Relaxed structures: SiO2

One point defect at a time was put into SiO2: Si vacancy (site 3 of 4); Li interstitial. The perfect cell has 24 atoms. Its lattice was held, and the atoms relaxed.

A neutral Si vacancy (site 3 of 4) in SiO2 (P1), 24-atom cell, spin-polarized, relaxed in PBEsol (VASP):
23
Lattice="3.0854 -3.4932 -6.0418 -3.4084 3.4372 -6.0204 3.3824 6.9655 0.0168" pbc="T T T"
Si 2.223 6.424 -10.397
O 1.07 5.317 -10.091
O 3.646 5.983 -9.783
O 1.855 7.808 -9.624
Si -1.498 2.326 -9.05
O 1.934 2.795 -9.08
O -0.286 2.656 -7.857
O -0.081 4.068 -7.89
O 5.759 3.189 -5.974
O 1.876 2.796 -5.782
O -0.365 1.865 -4.535
Si 0.899 2.893 -4.477
O 2.385 -0.023 -4.162
O 1.117 6.936 -4.239
O 0.331 4.362 -4.116
Si 1.719 8.353 -3.669
Si 3.127 1.262 -3.464
O 2.021 2.462 -3.334
Si 0.366 5.773 -3.321
O 3.91 6.145 -2.244
O 2.167 8.113 -2.111
O 1.326 5.598 -1.987
Si 2.511 6.619 -1.536
